Relaxed structures: PtSn2

The amount of Cu in PtSn2 was varied, by putting it in place of one Pt atom in cells of 24 and 12 atoms. In each cell the atoms and the lattice relaxed.

PtSn2 (Fm-3m), relaxed in vdW-DF3-opt1 (Quantum ESPRESSO):
{"group": "Fm-3m", "cell": {"a": 6.484}, "sites": [["Pt", "4a", 0, 0, 0], ["Sn", "8c", 0.25, 0.25, 0.25]]}

Cu substituting for Pt in PtSn2 (Fm-3m), 12.5% Cu, relaxed in r2SCAN (our DFT code):
{"group": "Fm-3m", "cell": {"a": 12.953}, "sites": [["Cu", "4a", 0, 0, 0], ["Pt", "4b", 0, 0, 0.5], ["Pt", "24d", 0, 0.25, 0.25], ["Sn", "32f", 0.1238, 0.1238, 0.1238], ["Sn", "32f", 0.1254, 0.1254, 0.3746]]}

Cu substituting for Pt in PtSn2 (Fm-3m), 12.5% Cu, relaxed in PBEsol (our DFT code):
{"group": "Fm-3m", "cell": {"a": 12.895}, "sites": [["Cu", "4a", 0, 0, 0], ["Pt", "4b", 0, 0, 0.5], ["Pt", "24d", 0, 0.25, 0.25], ["Sn", "32f", 0.1238, 0.1238, 0.1238], ["Sn", "32f", 0.1254, 0.1254, 0.3746]]}

Cu substituting for Pt in PtSn2 (Fm-3m), 12.5% Cu, relaxed in vdW-DF3-opt1 (Quantum ESPRESSO):
{"group": "Fm-3m", "cell": {"a": 12.946}, "sites": [["Cu", "4a", 0, 0, 0], ["Pt", "4b", 0, 0, 0.5], ["Pt", "24d", 0, 0.25, 0.25], ["Sn", "32f", 0.1238, 0.1238, 0.1238], ["Sn", "32f", 0.1254, 0.1254, 0.3746]]}

Cu substituting for Pt in PtSn2 (Fm-3m), 25% Cu, relaxed in r2SCAN (our DFT code):
{"group": "Pm-3m", "cell": {"a": 6.48}, "sites": [["Cu", "1a", 0, 0, 0], ["Pt", "3c", 0, 0.5, 0.5], ["Sn", "8g", 0.2485, 0.2485, 0.2485]]}

Cu substituting for Pt in PtSn2 (Fm-3m), 25% Cu, relaxed in PBEsol (our DFT code):
{"group": "Pm-3m", "cell": {"a": 6.452}, "sites": [["Cu", "1a", 0, 0, 0], ["Pt", "3c", 0, 0.5, 0.5], ["Sn", "8g", 0.2484, 0.2484, 0.2484]]}

Cu substituting for Pt in PtSn2 (Fm-3m), 25% Cu, relaxed in vdW-DF3-opt1 (Quantum ESPRESSO):
{"group": "Pm-3m", "cell": {"a": 6.48}, "sites": [["Cu", "1a", 0, 0, 0], ["Pt", "3c", 0, 0.5, 0.5], ["Sn", "8g", 0.2485, 0.2485, 0.2485]]}
